Relaxed structures: Pt2CuAl6

Films of Pt2CuAl6 with (10-10) faces were cut to different thicknesses. Each has the bulk's composition, and bare surfaces. Indices refer to the conventional cell of the ordered crystal (P-3m1). On the cubic axes of the simpler crystal in which Cu and Pt aren't told apart, (10-10) is of the type {211}. The in-plane lattice was held at the bulk's, and all atoms relaxed.

The (10-10) surface of Pt2CuAl6 (P-3m1), 3.6 Å film, relaxed in PBE (GPAW):
9
Lattice="4.1463 0 0 0 10.3712 0 0 0 15.3915" pbc="T T F"
Pt 0 3.524 6.53
Al 0 6.026 6.576
Al 0 0.992 6.832
Al 2.073 2.62 7.537
Cu 2.073 0 7.696
Al 2.073 7.752 7.855
Al 0 9.379 8.56
Al 0 4.346 8.815
Pt 0 6.847 8.862

The (10-10) surface of Pt2CuAl6 (P-3m1), 7.2 Å film, relaxed in PBE (GPAW):
18
Lattice="4.1463 0 0 0 10.3712 0 0 0 18.9788" pbc="T T F"
Pt 0 3.547 6.572
Al 0 6.011 6.592
Al 0 1 6.858
Al 2.073 2.69 7.621
Cu 2.073 0.036 7.688
Al 2.073 7.901 7.686
Al 0 4.345 8.944
Pt 0 6.969 8.894
Al 0 9.521 8.903
Al 2.073 6.026 10.035
Al 2.073 0.85 10.076
Pt 2.073 3.402 10.085
Al 0 2.47 11.293
Cu 0 10.335 11.291
Al 0 7.681 11.358
Al 2.073 9.371 12.121
Al 2.073 4.36 12.387
Pt 2.073 6.824 12.407

The (10-10) surface of Pt2CuAl6 (P-3m1), 10.8 Å film, relaxed in PBE (GPAW):
27
Lattice="4.1463 0 0 0 10.3712 0 0 0 22.5661" pbc="T T F"
Pt 0 3.526 6.547
Al 0 5.99 6.58
Al 0 1.003 6.897
Al 2.073 2.672 7.625
Cu 2.073 0.05 7.734
Al 2.073 7.924 7.725
Al 0 4.361 8.923
Pt 0 6.973 8.856
Al 0 9.539 8.907
Al 2.073 0.867 10.104
Pt 2.073 3.438 10.077
Al 2.073 6.037 10.076
Cu 0 0 11.283
Al 0 2.542 11.284
Al 0 7.829 11.282
Al 2.073 4.334 12.49
Pt 2.073 6.933 12.489
Al 2.073 9.505 12.462
Al 0 6.01 13.643
Al 0 0.832 13.659
Pt 0 3.398 13.71
Al 2.073 2.448 14.841
Cu 2.073 10.322 14.833
Al 2.073 7.699 14.941
Al 0 9.369 15.669
Al 0 4.382 15.986
Pt 0 6.846 16.019

The (10-10) surface of Pt2CuAl6 (P-3m1), 14.3 Å film, relaxed in PBE (GPAW):
36
Lattice="4.1463 0 0 0 10.3712 0 0 0 26.1534" pbc="T T F"
Pt 0 3.512 6.528
Al 0 5.969 6.566
Al 0 0.985 6.857
Al 2.073 2.672 7.603
Cu 2.073 0.046 7.715
Al 2.073 7.92 7.7
Pt 0 6.977 8.829
Al 0 4.355 8.902
Al 0 9.547 8.909
Al 2.073 0.862 10.1
Pt 2.073 3.434 10.053
Al 2.073 6.035 10.067
Cu 0 0.008 11.291
Al 0 2.549 11.285
Al 0 7.824 11.261
Al 2.073 4.367 12.47
Pt 2.073 6.953 12.463
Al 2.073 9.536 12.469
Al 0 0.835 13.684
Pt 0 3.418 13.691
Al 0 6.004 13.684
Al 2.073 2.548 14.893
Al 2.073 7.822 14.868
Cu 2.073 10.363 14.863
Al 0 4.336 16.087
Pt 0 6.937 16.1
Al 0 9.509 16.054
Al 2.073 0.824 17.245
Pt 2.073 3.394 17.324
Al 2.073 6.016 17.251
Cu 0 10.326 18.439
Al 0 2.451 18.453
Al 0 7.7 18.55
Al 2.073 9.386 19.296
Al 2.073 4.403 19.588
Pt 2.073 6.859 19.625
